Computed properties of LaTaTe4 (Cmc21)

This crystal was built from LaTaO4 (Cmc21) by replacing O by Te.

How was it computed?
The geometry is from r2SCAN (our DFT code, 500 eV cutoff) under symmetry constraints. Values from PBEsol (our DFT code), the machine-learned potential MACE-MPA-0 and SG4 (VASP) follow a separate relaxation.

Computing times, on virtual CPUs of a shared AMD EPYC server
Method | k-points | One run
r2SCAN (our DFT code) | 6×4×6 | 1.7 min on 2 CPUs
r2SCAN (VASP) | 6×4×6 | not given
PBEsol (our DFT code) | 6×4×6 | 2.4 min on 1 CPU
SG4 (VASP) | 6×4×6 | not given
r2SCAN (our DFT code, second run) | 6×4×6 | 97 s on 2 CPUs
HSE06 (our DFT code) | 3×2×3 | 1.9 min on 2 CPUs
MACE-MPA-0 | n/a | under 1 s on 1 CPU
One run is the wall time to compute the 12-atom cell from scratch, at fixed geometry with those k-points, plus any analysis of its bands, orbitals and charges, which differs between methods.

A machine-learned potential finds that this structure, once disturbed, distorts and gains at least 50 meV per atom. SG4 is a GGA for solids, built on the semiclassical atom's expansion to fourth order. The density of states is a broadened average over interpolated bands, and can be 20% or more from the value at the Fermi level itself.

Where are the atoms?
{"space_group": "Cmc21 (No. 36)", "abc_angstrom": [5.363, 20.186, 7.369], "angles": [90, 90, 90], "sites": [["Te", "4a", 0, 0.0901, 0.4476], ["Te", "4a", 0, 0.7161, 0.2519], ["Te", "4a", 0, 0.3519, 0.2661], ["Te", "4a", 0, 0.5372, 0.0778], ["La", "4a", 0, 0.1543, 0.0407], ["Ta", "4a", 0, 0.5911, 0.4299]]}

What does the calculation predict?
Property | r2SCAN | PBEsol | MACE-MPA-0 | SG4
Formation energy (eV/atom) | −0.782 | −0.629 | −0.700 | n/a
Volume per atom (Å³) | 33.24 | 30.59 | 32.34 | 29.91
Bulk modulus (GPa) | n/a | 40 | 38 | n/a
Density of states within 0.4 eV of E_F (states/eV per atom) | 0.36 | 0.46 | n/a | 0.46

It has no band gap in r2SCAN, and the states at the Fermi level are mainly Te p and Ta d.

What is known of its stability?
At 0 K, MACE-MPA-0 finds it unstable, with imaginary vibration in a supercell of 48 atoms (down to 35i cm⁻¹).